Relaxed structures: AuCuAl4

In AuCuAl4, a fraction x of the Au atoms was replaced by Ag. Every composition used one cell of 12 atoms with 2 of these sites, and the atoms and the lattice relaxed.

AuCuAl4 (Cmme), relaxed in PBEsol (GPAW):
{"group": "Cmme", "cell": {"a": 5.186, "b": 8.562, "c": 8.684}, "sites": [["Al", "4g", 0, 0.25, 0.6158], ["Al", "4g", 0, 0.25, 0.9224], ["Al", "8m", 0, 0.093, 0.2356], ["Au", "4b", 0.25, 0, 0.5], ["Cu", "4a", 0.25, 0, 0]]}
